Relaxed structures: K2NiF6

In K2NiF6, a fraction x of the K atoms was replaced by Na. Every composition used one cell of 9 atoms with 2 of these sites, and the atoms and the lattice relaxed.

K2NiF6 (Fm-3m), relaxed in PBE+U (VASP):
{"group": "Fm-3m", "cell": {"a": 8.253}, "sites": [["F", "24e", 0, 0, 0.2168], ["K", "8c", 0.25, 0.25, 0.25], ["Ni", "4a", 0, 0, 0]]}

K2NiF6 (Fm-3m), relaxed in MS2 (VASP):
{"group": "Fm-3m", "cell": {"a": 8.076}, "sites": [["F", "24e", 0, 0, 0.2212], ["K", "8c", 0.25, 0.25, 0.25], ["Ni", "4a", 0, 0, 0]]}

KNaNiF6 (F-43m), unstable to distortion according to a learned potential, relaxed in PBE (Quantum ESPRESSO):
{"group": "F-43m", "cell": {"a": 8.031}, "sites": [["F", "24f", 0, 0, 0.2248], ["K", "4d", 0.25, 0.25, 0.75], ["Na", "4c", 0.25, 0.25, 0.25], ["Ni", "4a", 0, 0, 0]]}

KNaNiF6 (F-43m), unstable to distortion according to a learned potential, relaxed in PBE+U (VASP):
{"group": "F-43m", "cell": {"a": 7.989}, "sites": [["F", "24f", 0, 0, 0.2236], ["K", "4d", 0.25, 0.25, 0.75], ["Na", "4c", 0.25, 0.25, 0.25], ["Ni", "4a", 0, 0, 0]]}

KNaNiF6 (F-43m), unstable to distortion according to a learned potential, relaxed in MS2 (VASP):
{"group": "F-43m", "cell": {"a": 7.842}, "sites": [["F", "24f", 0, 0, 0.2274], ["K", "4d", 0.25, 0.25, 0.75], ["Na", "4c", 0.25, 0.25, 0.25], ["Ni", "4a", 0, 0, 0]]}

Na2NiF6 (Fm-3m), unstable to distortion according to a learned potential, relaxed in r2SCAN (VASP):
{"group": "Fm-3m", "cell": {"a": 7.459}, "sites": [["F", "24e", 0, 0, 0.2377], ["Na", "8c", 0.25, 0.25, 0.25], ["Ni", "4a", 0, 0, 0]]}

Na2NiF6 (Fm-3m), unstable to distortion according to a learned potential, relaxed in PBE (Quantum ESPRESSO):
{"group": "Fm-3m", "cell": {"a": 7.723}, "sites": [["F", "24e", 0, 0, 0.233], ["Na", "8c", 0.25, 0.25, 0.25], ["Ni", "4a", 0, 0, 0]]}

Na2NiF6 (Fm-3m), unstable to distortion according to a learned potential, relaxed in PBE+U (VASP):
{"group": "Fm-3m", "cell": {"a": 7.655}, "sites": [["F", "24e", 0, 0, 0.2324], ["Na", "8c", 0.25, 0.25, 0.25], ["Ni", "4a", 0, 0, 0]]}

Na2NiF6 (Fm-3m), unstable to distortion according to a learned potential, relaxed in MS2 (VASP):
{"group": "Fm-3m", "cell": {"a": 7.5}, "sites": [["F", "24e", 0, 0, 0.2368], ["Na", "8c", 0.25, 0.25, 0.25], ["Ni", "4a", 0, 0, 0]]}
